Computed properties of BaPt4Al4 (I4/m)

The starting structure is a calculated one from the Alexandria database (agm006041839).

We optimised the atoms and lattice with plane-wave r2SCAN in our DFT code, keeping the symmetry. For comparison we relaxed it with PBEsol (our DFT code) and the machine-learned potential PET-MAD-S 1.6.

Computing times, on virtual CPUs of a shared AMD EPYC server
Method | k-points | One run
r2SCAN (our DFT code) | 8×8×8 | 1.7 min on 1 CPU
r2SCAN (VASP) | 8×8×8 | not given
PBEsol (our DFT code) | 8×8×8 | 59 s on 1 CPU
r2SCAN+SOC (our DFT code) | 8×8×8 | 84 s on 8 CPUs
HSE06 (our DFT code) | 8×8×8 | 3 min on 12 CPUs
PET-MAD-S 1.6 | n/a | under 1 s on 1 CPU
One run is the wall time to compute the 9-atom cell from scratch, at fixed geometry with those k-points, plus any analysis of its bands, orbitals and charges, which differs between methods.

The density of states is a broadened average over interpolated bands, and can be 20% or more from the value at the Fermi level itself.

Property | Method and value
Formation energy (eV/atom) | r2SCAN gives −1.032, PBEsol gives −0.909, PET-MAD-S 1.6 gives −1.062
Volume per atom (Å³) | r2SCAN gives 19.76, PBEsol gives 19.52, PET-MAD-S 1.6 gives 19.87
Bulk modulus (GPa) | PBEsol gives 114, PET-MAD-S 1.6 gives 111
Density of states at E_F (states/eV per atom) | r2SCAN gives 0.33, PBEsol gives 0.37
Shear modulus (GPa) | PBEsol gives 33, PET-MAD-S 1.6 gives 43
Debye temperature from elasticity (K) | PBEsol gives 230, PET-MAD-S 1.6 gives 261
Highest phonon at Γ (cm⁻¹) | PBEsol gives 372, PET-MAD-S 1.6 gives 379

It has no band gap in r2SCAN. It has none in HSE06 either.

At 0 K, PBEsol finds no imaginary vibration at the zone centre.

The crystal is tetragonal (I4/m). Its primitive cell in fractional coordinates:
a, b, c = 6.63, 6.63, 6.63 Å; α, β, γ = 96.91°, 96.91°, 139.41°
Al 0.1142 0.6029 0.7171
Al 0.8858 0.3971 0.2829
Al 0.3971 0.1142 0.5112
Al 0.6029 0.8858 0.4888
Ba 0 0 0
Pt 0.1869 0.3237 0.5106
Pt 0.8131 0.6763 0.4894
Pt 0.6763 0.1869 0.8632
Pt 0.3237 0.8131 0.1368